Pb8SSe4Te3 (P3m1)

This crystal was modelled from Cd8SSe4Te3 (P3m1; itself made from CdSe by substitution) by replacing Cd by Pb.

Method
The geometry is from PBE (VASP, 450 eV cutoff) under symmetry constraints. Single-point runs followed with the hybrid PBE0@PBE (GPAW). Values from the machine-learned potential PET-OMat-S follow a separate relaxation.

Computing times, on virtual CPUs of a shared server
Method | k-points | One run
PBE (VASP) | 6×6×1 | not given
GLLB-SC (GPAW) | 6×6×1 | 4.1 min on 2 CPUs
PBE0@PBE (GPAW) | 4×4×1 | 3.3 min on 8 CPUs
r2SCAN0 (VASP) | 4×4×1 | not given
PET-OMat-S | n/a | under 1 s on 1 CPU
One run is the wall time to compute the 16-atom cell from scratch, at fixed geometry with those k-points, plus any analysis of its bands, orbitals and charges, which differs between methods.

The cell's proportions changed by 35% as it relaxed. The PBE0@PBE k-mesh misses a band edge, which was reached by a step of 0.25 eV along the PBE bands. Spin-orbit coupling is left out of the properties listed below, though the crystal holds Pb and Te. The formation energy's elemental references include the S8 molecule.

Structure
Trigonal, P3m1 (No. 156), with a = 5.319 Å, c = 25.855 Å
S 1b (1/3, 2/3, 0.6098)
Se 1c (2/3, 1/3, 0.2351), 1b (1/3, 2/3, 0.3560), 1c (2/3, 1/3, 0.7287), 1b (1/3, 2/3, 0.8499)
Pb 1c (2/3, 1/3, 0.1202), 1b (1/3, 2/3, 0.2429), 1c (2/3, 1/3, 0.3590), 1b (1/3, 2/3, 0.5007), 1c (2/3, 1/3, 0.6152), 1b (1/3, 2/3, 0.7350), 1c (2/3, 1/3, 0.8550), 1b (1/3, 2/3, 0.9815)
Te 1b (1/3, 2/3, 0.1041), 1c (2/3, 1/3, 0.4821), 1c (2/3, 1/3, 0.9767)

Properties
Property | PBE | PBE0@PBE | PET-OMat-S
Band gap (eV) | 0.99 | 2.02 | n/a
Formation energy (eV/atom) | −0.397 | n/a | −0.408
Volume per atom (Å³) | 39.59 | n/a | 39.35
Harmonic-mean electron mass (m_e) | 0.541 | n/a | n/a

In PBE the gap is nearly direct; the valence edge is mainly Te p; the conduction edge is mainly Pb p.

Stability
At 0 K, PET-OMat-S finds almost no stiffness against one strain.